Relaxed structures: TaPO5

In TaPO5, a fraction x of the P atoms was replaced by As. Every composition used one cell of 14 atoms with 2 of these sites, and the atoms and the lattice relaxed.

Ta2AsPO10 (P-4m2), relaxed in PBEsol (doubtful: two programs disagree under PBEsol):
{"group": "P-4m2", "cell": {"a": 6.599, "c": 3.961}, "sites": [["As", "1b", 0.5, 0.5, 0], ["O", "2g", 0, 0.5, 0.2706], ["O", "4j", 0, 0.1958, 0.7848], ["O", "4k", 0.2956, 0.5, 0.7522], ["P", "1a", 0, 0, 0], ["Ta", "2g", 0, 0.5, 0.7358]]}
